Relaxed structures: Zn2Ga3AlO8

One point defect at a time was put into Zn2Ga3AlO8: Zn vacancy; Ga-on-Zn antisite; Al-on-Ga antisite. The perfect cell has 28 atoms. Its lattice was held, and the atoms relaxed.

A neutral Ga-on-Zn antisite in Zn2Ga3AlO8 (R-3m), 28-atom cell, relaxed in PBEsol (VASP):
28
Lattice="-5.8774 0 0 2.9387 -5.09 0 2.9387 -1.6967 9.5212" pbc="T T T"
O 0 -3.393 1.021
O -2.939 -3.24 1.205
O -4.276 -0.925 1.205
O -1.602 -0.925 1.205
Ga 2.939 -5.09 1.787
Al -2.939 -1.697 2.418
Zn 0 -3.393 2.994
O 0 -5.273 3.582
O -1.628 -2.453 3.582
O 1.628 -2.453 3.582
O 2.939 -5.09 3.683
Ga -2.939 -3.384 4.774
Ga -4.4 -0.853 4.774
Ga -1.477 -0.853 4.774
O -2.939 -1.697 5.788
O -1.631 -4.335 5.929
O 1.631 -4.335 5.929
O 0 -1.51 5.929
Zn 0 -3.393 6.535
Al 2.939 -5.09 7.127
Zn -2.939 -1.697 7.739
O 1.628 -5.847 8.331
O 4.249 -5.847 8.331
O 2.939 -3.576 8.331
O 0 -3.393 8.524
Ga 2.939 -6.774 9.499
Ga 1.481 -4.248 9.499
Ga 4.397 -4.248 9.499

A neutral Al-on-Ga antisite in Zn2Ga3AlO8 (R-3m), 28-atom cell, relaxed in PBEsol (VASP):
{"group": "C2/m", "cell": {"a": 10.18, "b": 5.877, "c": 10.108, "beta": 109.62}, "sites": [["Al", "2c", 0, 0, 0.5], ["Al", "4i", 0.2474, 0, 0.7488], ["Ga", "2b", 0, 0.5, 0], ["Ga", "4e", 0.25, 0.25, 0], ["Ga", "4f", 0.25, 0.25, 0.5], ["O", "4i", 0.1267, 0, 0.3946], ["O", "4i", 0.1302, 0.5, 0.8919], ["O", "4i", 0.1428, 0, 0.8764], ["O", "4i", 0.1449, 0.5, 0.3764], ["O", "8j", 0.128, 0.2188, 0.6199], ["O", "8j", 0.1348, 0.2769, 0.125], ["Zn", "4i", 0.0614, 0.5, 0.6848], ["Zn", "4i", 0.063, 0, 0.1881]]}
